Relaxed structures: Mo2VSe6

Sheets with different numbers of layers were taken from layered Mo2VSe6, stacked as in the bulk. Each sheet stands free in vacuum, and its atoms and in-plane lattice relaxed.

A sheet of Mo2VSe6 (Cm), 1 layer, spin-polarized, relaxed in rVV10:
9
Lattice="8.8887 -0.0038 0 -0.6303 3.2912 0 0 0 16.3835" pbc="T T F"
Se 3.824 0.732 6.476
Se 0.612 1.823 6.557
Se 6.37 2.926 6.564
Mo 1.97 0.377 8.194
V 7.587 1.453 8.194
Mo 4.406 2.55 8.194
Se 0.612 1.823 9.832
Se 6.37 2.926 9.825
Se 3.824 0.732 9.913

A sheet of Mo2VSe6 (Cm), 2 layers, spin-polarized, relaxed in rVV10:
18
Lattice="8.9182 -0.0013 0 -0.6314 3.2973 0 0 0 22.7722" pbc="T T F"
Se 3.835 0.734 6.472
Se 0.614 1.827 6.545
Se 6.398 2.934 6.552
Mo 1.964 0.376 8.186
V 7.621 1.459 8.187
Mo 4.432 2.558 8.181
Se 0.613 1.826 9.818
Se 6.396 2.934 9.802
Se 3.839 0.735 9.88
Se 2.537 2.195 12.897
Se 5.733 1.098 12.974
Se 8.233 3.286 12.963
Mo 3.769 0.722 14.594
Mo 0.663 1.836 14.595
V 6.325 2.92 14.593
Se 5.732 1.098 16.223
Se 8.235 3.286 16.236
Se 2.539 2.195 16.302
